Relaxed structures: Ta3Zn

Superlattices of Ta3Zn and Nb3Zn were built with (111) interfaces. Each has n planes of Ta and then n of Nb, and n was varied. Each stands free: its atoms and lattice relaxed, so the two kinds of layer share one in-plane lattice. The two pure crystals are given unstrained, in the same structure.

Ta3Zn (Pm-3n), relaxed in r2SCAN (VASP):
{"group": "Pm-3n", "cell": {"a": 5.149}, "sites": [["Ta", "6c", 0, 0.5, 0.25], ["Zn", "2a", 0, 0, 0]]}

Ta3Nb3Zn2 (R32), 1 + 1 superlattice, relaxed in PBEsol (VASP):
{"group": "R32", "cell": {"a": 7.229, "c": 8.843}, "sites": [["Nb", "9d", 0, 0.7481, 0], ["Ta", "9e", 0, 0.2483, 0.5], ["Zn", "6c", 0, 0, 0.2491]]}

Ta3Nb3Zn2 (R-3), 2 + 2 superlattice, relaxed in PBEsol (VASP):
{"group": "R-3", "cell": {"a": 7.216, "c": 17.742}, "sites": [["Nb", "18f", 0.0045, 0.7519, 0.8734], ["Ta", "18f", 0.0058, 0.2509, 0.6248], ["Zn", "3a", 0, 0, 0], ["Zn", "3b", 0, 0, 0.5], ["Zn", "6c", 0, 0, 0.252]]}
